Orthorhombic GaAl3Sb2As2 from first principles

This crystal was modelled from GaAl3As4 (Amm2; itself made from AlAs by substitution) by replacing 50% of the As by Sb in an ordered pattern.

Method
Structure relaxed by r2SCAN in the program VASP. Also run on that structure: the hybrid HSE06 (VASP). Relaxed separately: PBEsol (VASP).

Computing times, on virtual CPUs of a shared server
Method | k-points | One run
r2SCAN (VASP) | 7×4×4 | not given
r2SCAN (GPAW) | 7×4×4 | 3.3 min on 2 CPUs
PBEsol (VASP) | 7×4×4 | not given
r2SCAN+D3(BJ) (GPAW) | 7×4×4 | 3.6 min on 2 CPUs
HSE06 (VASP) | 4×2×2 | not given
One run is the wall time to compute the 8-atom cell from scratch, at fixed geometry with those k-points, plus any analysis of its bands, orbitals and charges, which differs between methods.

The hardness isn't simulated, but is estimated as 0.151 times the shear modulus, by Teter's empirical rule. In tests on known covalent crystals, that was typically within 20% of the measured hardness, and at times 50% off. It leaves out the hardening of real samples by alloying, dopants and other defects.

Structure
The crystal is orthorhombic (Amm2). Its primitive cell in extended XYZ format, in Å:
8
Lattice="4.1874 0 0 0 4.1891 5.9292 0 -4.1891 5.9292" pbc="T T T"
Al 0 0 11.736
Al 2.094 -2.084 3.079
Al 2.094 2.084 3.079
Ga 0 0 5.835
Sb 2.094 0 1.473
Sb 2.094 0 7.415
As 0 -2.091 4.443
As 0 2.091 4.443

Stability
At 0 K, PBEsol finds no imaginary vibration at the zone centre. Its r2SCAN energy of mixing from GaAl3As4 and GaAl3Sb4 in the Amm2 structure is +39 meV/atom.

Properties
Property | r2SCAN | HSE06 | PBEsol
Band gap (eV) | 0.78 | 1.18 | 0.39
Formation energy (eV/atom) | −0.378 | n/a | −0.223
Volume per atom (Å³) | 26.00 | n/a | 25.90
Bulk modulus (GPa) | n/a | n/a | 61
Vickers hardness estimate (GPa) | n/a | n/a | 5.1
Harmonic-mean hole mass (m_e) | 0.18 | n/a | 0.13

In r2SCAN the gap is nearly direct; the valence edge is mainly Sb p and As p; the conduction edge is mainly Ga s and As s.